Relaxed structures: Ca6LaTe8

One point defect at a time was put into Ca6LaTe8: Ca vacancy; Te vacancy (5-fold site); La interstitial. The perfect cell has 30 atoms. Its lattice was held, and the atoms relaxed.

Ca6LaTe8 (I4/mmm), relaxed in r2SCAN:
{"group": "I4/mmm", "cell": {"a": 9.021, "c": 12.757}, "sites": [["Ca", "4c", 0, 0.5, 0], ["Ca", "8f", 0.25, 0.25, 0.25], ["La", "2a", 0, 0, 0], ["Te", "4d", 0, 0.5, 0.25], ["Te", "4e", 0, 0, 0.252], ["Te", "8h", 0.2478, 0.2478, 0.5]]}

Ca6LaTe8 (I4/mmm), relaxed in PBEsol:
{"group": "I4/mmm", "cell": {"a": 8.878, "c": 12.555}, "sites": [["Ca", "4c", 0, 0.5, 0], ["Ca", "8f", 0.25, 0.25, 0.25], ["La", "2a", 0, 0, 0], ["Te", "4d", 0, 0.5, 0.25], ["Te", "4e", 0, 0, 0.2538], ["Te", "8h", 0.246, 0.246, 0.5]]}

A neutral Ca vacancy in Ca6LaTe8 (I4/mmm), 30-atom cell, relaxed in r2SCAN:
{"group": "C2/m", "cell": {"a": 12.757, "b": 12.757, "c": 12.757, "beta": 90.0}, "sites": [["Ca", "2a", 0, 0, 0], ["Ca", "2c", 0, 0, 0.5], ["Ca", "2d", 0, 0.5, 0.5], ["Ca", "4e", 0.25, 0.25, 0], ["Ca", "4f", 0.25, 0.25, 0.5], ["Ca", "8j", 0.0008, 0.2525, 0.2469], ["La", "4i", 0.2479, 0.5, 0.751], ["Te", "4g", 0, 0.2479, 0], ["Te", "4h", 0, 0.2495, 0.5], ["Te", "4i", 0.001, 0, 0.7497], ["Te", "4i", 0.002, 0.5, 0.2521], ["Te", "4i", 0.2488, 0, 0.9993], ["Te", "4i", 0.2496, 0.5, 0.4974], ["Te", "8j", 0.2495, 0.2477, 0.7494]]}

A neutral Ca vacancy in Ca6LaTe8 (I4/mmm), 30-atom cell, relaxed in PBEsol:
{"group": "C2/m", "cell": {"a": 12.555, "b": 12.555, "c": 12.555, "beta": 90.0}, "sites": [["Ca", "2a", 0, 0, 0], ["Ca", "2c", 0, 0, 0.5], ["Ca", "2d", 0, 0.5, 0.5], ["Ca", "4e", 0.25, 0.25, 0], ["Ca", "4f", 0.25, 0.25, 0.5], ["Ca", "8j", 0.0005, 0.2521, 0.2472], ["La", "4i", 0.2485, 0.5, 0.7509], ["Te", "4g", 0, 0.2497, 0], ["Te", "4h", 0, 0.2496, 0.5], ["Te", "4i", 0.0031, 0.5, 0.2501], ["Te", "4i", 0.0032, 0, 0.7498], ["Te", "4i", 0.2493, 0.5, 0.0021], ["Te", "4i", 0.2495, 0.5, 0.4955], ["Te", "8j", 0.2497, 0.2459, 0.7494]]}

A neutral Te vacancy (5-fold site) in Ca6LaTe8 (I4/mmm), 30-atom cell, relaxed in r2SCAN:
{"group": "Amm2", "cell": {"a": 12.757, "b": 12.757, "c": 12.757}, "sites": [["Ca", "4c", 0.2322, 0, 0.7523], ["Ca", "4c", 0.2454, 0, 0.2494], ["Ca", "4d", 0, 0.2492, 0.2521], ["Ca", "4e", 0.5, 0.2355, 0.2473], ["Ca", "8f", 0.2483, 0.2498, 0.0013], ["La", "2a", 0, 0, 0.0036], ["La", "2b", 0.5, 0, 0.477], ["Te", "2a", 0, 0, 0.2561], ["Te", "2a", 0, 0, 0.7489], ["Te", "2b", 0.5, 0, 0.2351], ["Te", "4c", 0.2542, 0, 0.9983], ["Te", "4c", 0.2546, 0, 0.5061], ["Te", "4d", 0, 0.2481, 0.5021], ["Te", "4e", 0.5, 0.2482, 0.5], ["Te", "8f", 0.2551, 0.2468, 0.7513]]}

A neutral Te vacancy (5-fold site) in Ca6LaTe8 (I4/mmm), 30-atom cell, relaxed in PBEsol:
{"group": "Amm2", "cell": {"a": 12.555, "b": 12.555, "c": 12.555}, "sites": [["Ca", "4c", 0.234, 0, 0.7522], ["Ca", "4c", 0.2458, 0, 0.2494], ["Ca", "4d", 0, 0.2494, 0.2523], ["Ca", "4e", 0.5, 0.2373, 0.2483], ["Ca", "8f", 0.2483, 0.2498, 0.0013], ["La", "2a", 0, 0, 0.0037], ["La", "2b", 0.5, 0, 0.4763], ["Te", "2a", 0, 0, 0.2581], ["Te", "2a", 0, 0, 0.7475], ["Te", "2b", 0.5, 0, 0.2323], ["Te", "4c", 0.2527, 0, 0.5056], ["Te", "4c", 0.2558, 0, 0.9985], ["Te", "4d", 0, 0.2463, 0.5022], ["Te", "4e", 0.5, 0.2498, 0.5005], ["Te", "8f", 0.2547, 0.247, 0.7513]]}

A neutral La interstitial in Ca6LaTe8 (I4/mmm), 30-atom cell, relaxed in r2SCAN:
{"group": "P4/mmm", "cell": {"a": 9.021, "c": 12.757}, "sites": [["Ca", "2e", 0, 0.5, 0.5], ["Ca", "2f", 0, 0.5, 0], ["Ca", "8r", 0.2548, 0.2548, 0.244], ["La", "1a", 0, 0, 0], ["La", "1b", 0, 0, 0.5], ["La", "1d", 0.5, 0.5, 0.5], ["Te", "2g", 0, 0, 0.2515], ["Te", "2h", 0.5, 0.5, 0.2498], ["Te", "4i", 0, 0.5, 0.2519], ["Te", "4j", 0.2512, 0.2512, 0], ["Te", "4k", 0.2494, 0.2494, 0.5]]}

A neutral La interstitial in Ca6LaTe8 (I4/mmm), 30-atom cell, relaxed in PBEsol:
{"group": "P4/mmm", "cell": {"a": 8.878, "c": 12.555}, "sites": [["Ca", "2e", 0, 0.5, 0.5], ["Ca", "2f", 0, 0.5, 0], ["Ca", "8r", 0.2543, 0.2543, 0.2446], ["La", "1a", 0, 0, 0], ["La", "1b", 0, 0, 0.5], ["La", "1d", 0.5, 0.5, 0.5], ["Te", "2g", 0, 0, 0.2514], ["Te", "2h", 0.5, 0.5, 0.248], ["Te", "4i", 0, 0.5, 0.252], ["Te", "4j", 0.253, 0.253, 0], ["Te", "4k", 0.2495, 0.2495, 0.5]]}
